Relaxed structures: Ag2SiS3

A uniaxial stress strained Ag2SiS3 along [010]. Positive strain is tensile. Indices refer to the conventional cell of the ordered crystal (Cc). The atoms and the rest of the lattice relaxed, so that the only stress is the imposed one.

Ag2SiS3 (Cc), relaxed in PBEsol+D3 (GPAW):
{"group": "Cc", "cell": {"a": 6.496, "b": 11.99, "c": 6.356, "beta": 105.1}, "sites": [["Ag", "4a", 0.0006, 0.0935, 0.0032], ["Ag", "4a", 0.4682, 0.2352, 0.9833], ["S", "4a", 0.3508, 0.4155, 0.0964], ["S", "4a", 0.3653, 0.2249, 0.5842], ["S", "4a", 0.3912, 0.0618, 0.1586], ["Si", "4a", 0.0193, 0.418, 0.0168]]}

Ag2SiS3 (Cc), relaxed in MS0 (VASP):
{"group": "Cc", "cell": {"a": 6.635, "b": 12.286, "c": 6.465, "beta": 104.48}, "sites": [["Ag", "4a", 0.4627, 0.2401, 0.9799], ["Ag", "4a", 0.4976, 0.3995, 0.5036], ["S", "4a", 0.3447, 0.4197, 0.0946], ["S", "4a", 0.3703, 0.2169, 0.5844], ["S", "4a", 0.3982, 0.0611, 0.1636], ["Si", "4a", 0.0219, 0.422, 0.0164]]}

Ag2SiS3 (Cc), relaxed in HISS (our DFT code):
{"group": "Cc", "cell": {"a": 6.675, "b": 12.353, "c": 6.4, "beta": 103.86}, "sites": [["Ag", "4a", 0.4782, 0.2427, 0.9891], ["Ag", "4a", 0.4944, 0.4011, 0.5027], ["S", "4a", 0.3359, 0.4202, 0.0895], ["S", "4a", 0.3734, 0.2159, 0.5862], ["S", "4a", 0.3954, 0.0603, 0.1614], ["Si", "4a", 0.0181, 0.4224, 0.0136]]}

Ag2SiS3 (Cc), relaxed in AM05 (SIESTA):
{"group": "Cc", "cell": {"a": 6.579, "b": 12.219, "c": 6.454, "beta": 104.63}, "sites": [["Ag", "4a", 0.4668, 0.2368, 0.9863], ["Ag", "4a", 0.4977, 0.4005, 0.4948], ["S", "4a", 0.3506, 0.4192, 0.0922], ["S", "4a", 0.3676, 0.2214, 0.5892], ["S", "4a", 0.3918, 0.0616, 0.1619], ["Si", "4a", 0.021, 0.4198, 0.0181]]}

Ag2SiS3 (Cc), -1% uniaxial strain along [010], relaxed in r2SCAN (our DFT code):
{"group": "Cc", "cell": {"a": 6.642, "b": 12.217, "c": 6.458, "beta": 104.42}, "sites": [["Ag", "4a", 0.0025, 0.0983, 0.0031], ["Ag", "4a", 0.4663, 0.2389, 0.9825], ["S", "4a", 0.3425, 0.419, 0.0942], ["S", "4a", 0.3679, 0.2189, 0.5833], ["S", "4a", 0.3959, 0.0608, 0.1628], ["Si", "4a", 0.0203, 0.4205, 0.0165]]}

Ag2SiS3 (Cc), -1% uniaxial strain along [010], relaxed in PBEsol (our DFT code):
{"group": "Cc", "cell": {"a": 6.587, "b": 11.926, "c": 6.478, "beta": 105.77}, "sites": [["Ag", "4a", 0.0035, 0.0953, 0.0013], ["Ag", "4a", 0.4646, 0.2378, 0.9777], ["S", "4a", 0.3486, 0.4175, 0.0997], ["S", "4a", 0.3648, 0.2234, 0.5847], ["S", "4a", 0.3939, 0.0635, 0.1609], ["Si", "4a", 0.02, 0.4194, 0.0182]]}

Ag2SiS3 (Cc), -1% uniaxial strain along [010], relaxed in MS0 (VASP):
{"group": "Cc", "cell": {"a": 6.666, "b": 12.166, "c": 6.492, "beta": 104.88}, "sites": [["Ag", "4a", 0.0007, 0.0993, 0.0043], ["Ag", "4a", 0.4624, 0.2405, 0.9773], ["S", "4a", 0.3433, 0.4195, 0.0966], ["S", "4a", 0.369, 0.2178, 0.5835], ["S", "4a", 0.3985, 0.0618, 0.164], ["Si", "4a", 0.0215, 0.4219, 0.0169]]}

Ag2SiS3 (Cc), -1% uniaxial strain along [010], relaxed in HSE06 (our DFT code):
{"group": "Cc", "cell": {"a": 6.723, "b": 12.236, "c": 6.473, "beta": 104.57}, "sites": [["Ag", "4a", 0.4752, 0.2422, 0.9838], ["Ag", "4a", 0.4972, 0.4028, 0.504], ["S", "4a", 0.3372, 0.4192, 0.0936], ["S", "4a", 0.3711, 0.2176, 0.5846], ["S", "4a", 0.3959, 0.0614, 0.1616], ["Si", "4a", 0.0188, 0.4218, 0.0148]]}

Ag2SiS3 (Cc), -1% uniaxial strain along [010], relaxed in HISS (our DFT code):
{"group": "Cc", "cell": {"a": 6.71, "b": 12.232, "c": 6.427, "beta": 104.32}, "sites": [["Ag", "4a", 0.4781, 0.2435, 0.9865], ["Ag", "4a", 0.4976, 0.4023, 0.504], ["S", "4a", 0.3342, 0.42, 0.0918], ["S", "4a", 0.3721, 0.2166, 0.5851], ["S", "4a", 0.3957, 0.061, 0.1614], ["Si", "4a", 0.0177, 0.4223, 0.0138]]}

Ag2SiS3 (Cc), -1% uniaxial strain along [010], relaxed in AM05 (SIESTA):
{"group": "Cc", "cell": {"a": 6.617, "b": 12.094, "c": 6.488, "beta": 105.11}, "sites": [["Ag", "4a", 0.001, 0.0974, 0.9983], ["Ag", "4a", 0.4655, 0.2372, 0.9812], ["S", "4a", 0.3493, 0.4183, 0.0961], ["S", "4a", 0.3654, 0.2224, 0.5864], ["S", "4a", 0.3932, 0.0623, 0.1621], ["Si", "4a", 0.0209, 0.4195, 0.0185]]}

Ag2SiS3 (Cc), -2% uniaxial strain along [010], relaxed in r2SCAN (our DFT code):
{"group": "Cc", "cell": {"a": 6.684, "b": 12.093, "c": 6.486, "beta": 104.9}, "sites": [["Ag", "4a", 0.0061, 0.0966, 0.0064], ["Ag", "4a", 0.4657, 0.2403, 0.9779], ["S", "4a", 0.3407, 0.4187, 0.098], ["S", "4a", 0.3659, 0.2197, 0.581], ["S", "4a", 0.397, 0.0618, 0.1626], ["Si", "4a", 0.0199, 0.4204, 0.0167]]}

Ag2SiS3 (Cc), -2% uniaxial strain along [010], relaxed in PBEsol (our DFT code):
{"group": "Cc", "cell": {"a": 6.624, "b": 11.806, "c": 6.505, "beta": 106.12}, "sites": [["Ag", "4a", 0.0067, 0.0936, 0.0033], ["Ag", "4a", 0.4644, 0.2389, 0.974], ["S", "4a", 0.3469, 0.417, 0.1026], ["S", "4a", 0.3631, 0.2243, 0.583], ["S", "4a", 0.3948, 0.0644, 0.1611], ["Si", "4a", 0.0195, 0.4192, 0.0185]]}

Ag2SiS3 (Cc), -2% uniaxial strain along [010], relaxed in MS0 (VASP):
{"group": "Cc", "cell": {"a": 6.708, "b": 12.044, "c": 6.516, "beta": 105.3}, "sites": [["Ag", "4a", 0.0065, 0.0973, 0.0082], ["Ag", "4a", 0.4613, 0.2431, 0.9721], ["S", "4a", 0.3409, 0.4194, 0.1007], ["S", "4a", 0.3667, 0.2188, 0.5808], ["S", "4a", 0.3995, 0.063, 0.1636], ["Si", "4a", 0.0205, 0.4217, 0.0171]]}

Ag2SiS3 (Cc), -2% uniaxial strain along [010], relaxed in HSE06 (our DFT code):
{"group": "Cc", "cell": {"a": 6.76, "b": 12.112, "c": 6.5, "beta": 104.99}, "sites": [["Ag", "4a", 0.0007, 0.0958, 0.0052], ["Ag", "4a", 0.4754, 0.2433, 0.981], ["S", "4a", 0.3353, 0.419, 0.096], ["S", "4a", 0.3697, 0.2185, 0.5835], ["S", "4a", 0.3961, 0.0622, 0.1617], ["Si", "4a", 0.0182, 0.4217, 0.0151]]}

Ag2SiS3 (Cc), -2% uniaxial strain along [010], relaxed in HISS (our DFT code):
{"group": "Cc", "cell": {"a": 6.746, "b": 12.109, "c": 6.454, "beta": 104.73}, "sites": [["Ag", "4a", 0.0008, 0.0963, 0.0048], ["Ag", "4a", 0.4784, 0.2443, 0.9841], ["S", "4a", 0.3325, 0.4198, 0.094], ["S", "4a", 0.3709, 0.2176, 0.5841], ["S", "4a", 0.3958, 0.0617, 0.1615], ["Si", "4a", 0.0171, 0.4221, 0.014]]}

Ag2SiS3 (Cc), -2% uniaxial strain along [010], relaxed in AM05 (SIESTA):
{"group": "Cc", "cell": {"a": 6.654, "b": 11.972, "c": 6.519, "beta": 105.55}, "sites": [["Ag", "4a", 0.0043, 0.0958, 0.0005], ["Ag", "4a", 0.465, 0.2382, 0.9772], ["S", "4a", 0.3477, 0.4179, 0.0993], ["S", "4a", 0.3636, 0.2233, 0.5844], ["S", "4a", 0.3943, 0.0632, 0.1623], ["Si", "4a", 0.0205, 0.4193, 0.0188]]}

Ag2SiS3 (Cc), -3% uniaxial strain along [010], relaxed in r2SCAN (our DFT code):
{"group": "Cc", "cell": {"a": 6.726, "b": 11.97, "c": 6.514, "beta": 105.33}, "sites": [["Ag", "4a", 0.0095, 0.0947, 0.0089], ["Ag", "4a", 0.4658, 0.2418, 0.9739], ["S", "4a", 0.3386, 0.4183, 0.1013], ["S", "4a", 0.3642, 0.2207, 0.579], ["S", "4a", 0.3979, 0.0628, 0.1624], ["Si", "4a", 0.0193, 0.4203, 0.0169]]}

Ag2SiS3 (Cc), -3% uniaxial strain along [010], relaxed in PBEsol (our DFT code):
{"group": "Cc", "cell": {"a": 6.662, "b": 11.685, "c": 6.534, "beta": 106.49}, "sites": [["Ag", "4a", 0.0095, 0.0922, 0.0047], ["Ag", "4a", 0.4649, 0.2403, 0.9709], ["S", "4a", 0.3449, 0.4168, 0.1052], ["S", "4a", 0.3617, 0.2251, 0.5818], ["S", "4a", 0.3954, 0.0654, 0.1613], ["Si", "4a", 0.0189, 0.4193, 0.0187]]}

Ag2SiS3 (Cc), -3% uniaxial strain along [010], relaxed in PBEsol+D3 (GPAW):
{"group": "Cc", "cell": {"a": 6.614, "b": 11.631, "c": 6.453, "beta": 106.42}, "sites": [["Ag", "4a", 0.0085, 0.0899, 0.0052], ["Ag", "4a", 0.4701, 0.2391, 0.9753], ["S", "4a", 0.3449, 0.4154, 0.1039], ["S", "4a", 0.3617, 0.227, 0.582], ["S", "4a", 0.3927, 0.0648, 0.159], ["Si", "4a", 0.0175, 0.4183, 0.0172]]}

Ag2SiS3 (Cc), -3% uniaxial strain along [010], relaxed in MS0 (VASP):
{"group": "Cc", "cell": {"a": 6.738, "b": 11.921, "c": 6.545, "beta": 105.64}, "sites": [["Ag", "4a", 0.0089, 0.0961, 0.0114], ["Ag", "4a", 0.4607, 0.2435, 0.9684], ["S", "4a", 0.34, 0.4188, 0.1033], ["S", "4a", 0.365, 0.2194, 0.579], ["S", "4a", 0.4002, 0.0637, 0.1636], ["Si", "4a", 0.0206, 0.4217, 0.0168]]}

Ag2SiS3 (Cc), -3% uniaxial strain along [010], relaxed in HSE06 (our DFT code):
{"group": "Cc", "cell": {"a": 6.797, "b": 11.989, "c": 6.527, "beta": 105.37}, "sites": [["Ag", "4a", 0.0041, 0.0941, 0.0066], ["Ag", "4a", 0.4757, 0.2444, 0.9781], ["S", "4a", 0.3334, 0.4187, 0.0985], ["S", "4a", 0.3683, 0.2196, 0.5823], ["S", "4a", 0.3964, 0.063, 0.1617], ["Si", "4a", 0.0176, 0.4215, 0.0153]]}

Ag2SiS3 (Cc), -3% uniaxial strain along [010], relaxed in HISS (our DFT code):
{"group": "Cc", "cell": {"a": 6.784, "b": 11.985, "c": 6.48, "beta": 105.11}, "sites": [["Ag", "4a", 0.004, 0.0948, 0.0057], ["Ag", "4a", 0.4788, 0.2454, 0.9816], ["S", "4a", 0.3305, 0.4195, 0.0962], ["S", "4a", 0.3696, 0.2186, 0.5831], ["S", "4a", 0.3961, 0.0624, 0.1617], ["Si", "4a", 0.0165, 0.4219, 0.0142]]}

Ag2SiS3 (Cc), -3% uniaxial strain along [010], relaxed in AM05 (SIESTA):
{"group": "Cc", "cell": {"a": 6.692, "b": 11.85, "c": 6.55, "beta": 105.93}, "sites": [["Ag", "4a", 0.0074, 0.0939, 0.0027], ["Ag", "4a", 0.4648, 0.2394, 0.9731], ["S", "4a", 0.3458, 0.4173, 0.1028], ["S", "4a", 0.3619, 0.2242, 0.5824], ["S", "4a", 0.3954, 0.0641, 0.1624], ["Si", "4a", 0.02, 0.4192, 0.019]]}

Ag2SiS3 (Cc), -3% uniaxial strain along [010], other dimensions held, relaxed in r2SCAN (our DFT code):
{"group": "Cc", "cell": {"a": 6.608, "b": 11.97, "c": 6.427, "beta": 104.04}, "sites": [["Ag", "4a", 0.0108, 0.0965, 0.0044], ["Ag", "4a", 0.4618, 0.2374, 0.9763], ["S", "4a", 0.3428, 0.4181, 0.0976], ["S", "4a", 0.3622, 0.2215, 0.58], ["S", "4a", 0.397, 0.061, 0.1659], ["Si", "4a", 0.0208, 0.4193, 0.0184]]}

Ag2SiS3 (Cc), -3% uniaxial strain along [010], other dimensions held, relaxed in PBEsol (our DFT code):
{"group": "Cc", "cell": {"a": 6.552, "b": 11.685, "c": 6.445, "beta": 105.33}, "sites": [["Ag", "4a", 0.0127, 0.0935, 0.0047], ["Ag", "4a", 0.457, 0.2365, 0.9688], ["S", "4a", 0.3499, 0.4163, 0.1045], ["S", "4a", 0.3575, 0.2258, 0.579], ["S", "4a", 0.3969, 0.0636, 0.1648], ["Si", "4a", 0.0215, 0.418, 0.0207]]}

Ag2SiS3 (Cc), -3% uniaxial strain along [010], other dimensions held, relaxed in MS0 (VASP):
{"group": "Cc", "cell": {"a": 6.636, "b": 11.921, "c": 6.463, "beta": 104.46}, "sites": [["Ag", "4a", 0.0093, 0.0971, 0.0051], ["Ag", "4a", 0.46, 0.2387, 0.9731], ["S", "4a", 0.3427, 0.4184, 0.0988], ["S", "4a", 0.3639, 0.2206, 0.5811], ["S", "4a", 0.3984, 0.062, 0.1662], ["Si", "4a", 0.0212, 0.4206, 0.0181]]}

Ag2SiS3 (Cc), -3% uniaxial strain along [010], other dimensions held, relaxed in HSE06 (our DFT code):
{"group": "Cc", "cell": {"a": 6.691, "b": 11.989, "c": 6.445, "beta": 104.17}, "sites": [["Ag", "4a", 0.0049, 0.0953, 0.0039], ["Ag", "4a", 0.4738, 0.2411, 0.9804], ["S", "4a", 0.3364, 0.4185, 0.0956], ["S", "4a", 0.3669, 0.2202, 0.5834], ["S", "4a", 0.3951, 0.0619, 0.1635], ["Si", "4a", 0.0183, 0.4208, 0.0158]]}

Ag2SiS3 (Cc), -3% uniaxial strain along [010], other dimensions held, relaxed in HISS (our DFT code):
{"group": "Cc", "cell": {"a": 6.675, "b": 11.985, "c": 6.4, "beta": 103.9}, "sites": [["Ag", "4a", 0.0043, 0.096, 0.0024], ["Ag", "4a", 0.4776, 0.2421, 0.9843], ["S", "4a", 0.3335, 0.4194, 0.0929], ["S", "4a", 0.3686, 0.2193, 0.5849], ["S", "4a", 0.3944, 0.0615, 0.1633], ["Si", "4a", 0.0171, 0.4213, 0.0146]]}

Ag2SiS3 (Cc), -3% uniaxial strain along [010], other dimensions held, relaxed in AM05 (SIESTA):
{"group": "Cc", "cell": {"a": 6.58, "b": 11.85, "c": 6.455, "beta": 104.66}, "sites": [["Ag", "4a", 0.0111, 0.0953, 0.0013], ["Ag", "4a", 0.4569, 0.2349, 0.972], ["S", "4a", 0.3509, 0.4167, 0.1007], ["S", "4a", 0.3578, 0.2253, 0.5803], ["S", "4a", 0.3961, 0.0618, 0.1667], ["Si", "4a", 0.0226, 0.4177, 0.0215]]}
